Relaxed structures: RuCu3Al4

In RuCu3Al4, every Ru atom was replaced by Ni, Rh or Pt. Each began in the structure of RuCu3Al4, and the atoms and the lattice relaxed within its symmetry.

RuCu3Al4 (P4/mmm), relaxed in SOGGA (VASP):
{"group": "P4/mmm", "cell": {"a": 3.036, "c": 11.227}, "sites": [["Al", "2h", 0.5, 0.5, 0.125], ["Al", "2h", 0.5, 0.5, 0.3784], ["Cu", "1a", 0, 0, 0], ["Cu", "2g", 0, 0, 0.2474], ["Ru", "1b", 0, 0, 0.5]]}

RuCu3Al4 (P4/mmm), relaxed in optB86b-vdW (VASP):
{"group": "P4/mmm", "cell": {"a": 3.065, "c": 11.28}, "sites": [["Al", "2h", 0.5, 0.5, 0.1253], ["Al", "2h", 0.5, 0.5, 0.3786], ["Cu", "1a", 0, 0, 0], ["Cu", "2g", 0, 0, 0.2471], ["Ru", "1b", 0, 0, 0.5]]}

RuCu3Al4 (P4/mmm), relaxed in r2SCAN+rVV10 (our DFT code):
{"group": "P4/mmm", "cell": {"a": 3.035, "c": 11.253}, "sites": [["Al", "2h", 0.5, 0.5, 0.125], ["Al", "2h", 0.5, 0.5, 0.3785], ["Cu", "1a", 0, 0, 0], ["Cu", "2g", 0, 0, 0.247], ["Ru", "1b", 0, 0, 0.5]]}

NiCu3Al4 (P4/mmm), relaxed in r2SCAN (our DFT code):
{"group": "P4/mmm", "cell": {"a": 2.915, "c": 11.84}, "sites": [["Al", "2h", 0.5, 0.5, 0.1275], ["Al", "2h", 0.5, 0.5, 0.3829], ["Cu", "1a", 0, 0, 0], ["Cu", "2g", 0, 0, 0.2534], ["Ni", "1b", 0, 0, 0.5]]}

NiCu3Al4 (P4/mmm), relaxed in SOGGA (VASP):
{"group": "P4/mmm", "cell": {"a": 2.914, "c": 11.771}, "sites": [["Al", "2h", 0.5, 0.5, 0.1274], ["Al", "2h", 0.5, 0.5, 0.3827], ["Cu", "1a", 0, 0, 0], ["Cu", "2g", 0, 0, 0.2534], ["Ni", "1b", 0, 0, 0.5]]}

NiCu3Al4 (P4/mmm), relaxed in optB86b-vdW (VASP):
{"group": "P4/mmm", "cell": {"a": 2.955, "c": 11.714}, "sites": [["Al", "2h", 0.5, 0.5, 0.1275], ["Al", "2h", 0.5, 0.5, 0.3827], ["Cu", "1a", 0, 0, 0], ["Cu", "2g", 0, 0, 0.2534], ["Ni", "1b", 0, 0, 0.5]]}

NiCu3Al4 (P4/mmm), relaxed in r2SCAN+rVV10 (our DFT code):
{"group": "P4/mmm", "cell": {"a": 2.91, "c": 11.806}, "sites": [["Al", "2h", 0.5, 0.5, 0.1274], ["Al", "2h", 0.5, 0.5, 0.3828], ["Cu", "1a", 0, 0, 0], ["Cu", "2g", 0, 0, 0.2533], ["Ni", "1b", 0, 0, 0.5]]}

NiCu3Al4 (P4/mmm), relaxed in HSE06 (our DFT code):
{"group": "P4/mmm", "cell": {"a": 2.909, "c": 12.114}, "sites": [["Al", "2h", 0.5, 0.5, 0.1299], ["Al", "2h", 0.5, 0.5, 0.3861], ["Cu", "1a", 0, 0, 0], ["Cu", "2g", 0, 0, 0.2559], ["Ni", "1b", 0, 0, 0.5]]}

RhCu3Al4 (P4/mmm), unstable to distortion according to a learned potential, relaxed in SOGGA (VASP):
{"group": "P4/mmm", "cell": {"a": 2.986, "c": 11.585}, "sites": [["Al", "2h", 0.5, 0.5, 0.1252], ["Al", "2h", 0.5, 0.5, 0.375], ["Cu", "1a", 0, 0, 0], ["Cu", "2g", 0, 0, 0.2474], ["Rh", "1b", 0, 0, 0.5]]}

RhCu3Al4 (P4/mmm), unstable to distortion according to a learned potential, relaxed in optB86b-vdW (VASP):
{"group": "P4/mmm", "cell": {"a": 3.031, "c": 11.525}, "sites": [["Al", "2h", 0.5, 0.5, 0.1249], ["Al", "2h", 0.5, 0.5, 0.3749], ["Cu", "1a", 0, 0, 0], ["Cu", "2g", 0, 0, 0.2467], ["Rh", "1b", 0, 0, 0.5]]}

RhCu3Al4 (P4/mmm), unstable to distortion according to a learned potential, relaxed in r2SCAN+rVV10 (our DFT code):
{"group": "P4/mmm", "cell": {"a": 2.984, "c": 11.617}, "sites": [["Al", "2h", 0.5, 0.5, 0.125], ["Al", "2h", 0.5, 0.5, 0.3748], ["Cu", "1a", 0, 0, 0], ["Cu", "2g", 0, 0, 0.247], ["Rh", "1b", 0, 0, 0.5]]}

RhCu3Al4 (P4/mmm), unstable to distortion according to a learned potential, relaxed in HSE06 (our DFT code):
{"group": "P4/mmm", "cell": {"a": 2.965, "c": 12.053}, "sites": [["Al", "2h", 0.5, 0.5, 0.1286], ["Al", "2h", 0.5, 0.5, 0.3792], ["Cu", "1a", 0, 0, 0], ["Cu", "2g", 0, 0, 0.2515], ["Rh", "1b", 0, 0, 0.5]]}

PtCu3Al4 (P4/mmm), unstable to distortion according to a learned potential, relaxed in SOGGA (VASP):
{"group": "P4/mmm", "cell": {"a": 3.083, "c": 11.184}, "sites": [["Al", "2h", 0.5, 0.5, 0.1236], ["Al", "2h", 0.5, 0.5, 0.3702], ["Cu", "1a", 0, 0, 0], ["Cu", "2g", 0, 0, 0.2434], ["Pt", "1b", 0, 0, 0.5]]}

PtCu3Al4 (P4/mmm), unstable to distortion according to a learned potential, relaxed in optB86b-vdW (VASP):
{"group": "P4/mmm", "cell": {"a": 3.133, "c": 11.137}, "sites": [["Al", "2h", 0.5, 0.5, 0.1236], ["Al", "2h", 0.5, 0.5, 0.3704], ["Cu", "1a", 0, 0, 0], ["Cu", "2g", 0, 0, 0.2429], ["Pt", "1b", 0, 0, 0.5]]}

PtCu3Al4 (P4/mmm), unstable to distortion according to a learned potential, relaxed in r2SCAN+rVV10 (our DFT code):
{"group": "P4/mmm", "cell": {"a": 3.047, "c": 11.431}, "sites": [["Al", "2h", 0.5, 0.5, 0.1235], ["Al", "2h", 0.5, 0.5, 0.3693], ["Cu", "1a", 0, 0, 0], ["Cu", "2g", 0, 0, 0.2427], ["Pt", "1b", 0, 0, 0.5]]}

PtCu3Al4 (P4/mmm), unstable to distortion according to a learned potential, relaxed in HSE06 (our DFT code):
{"group": "P4/mmm", "cell": {"a": 3.126, "c": 11.2}, "sites": [["Al", "2h", 0.5, 0.5, 0.124], ["Al", "2h", 0.5, 0.5, 0.3727], ["Cu", "1a", 0, 0, 0], ["Cu", "2g", 0, 0, 0.2432], ["Pt", "1b", 0, 0, 0.5]]}
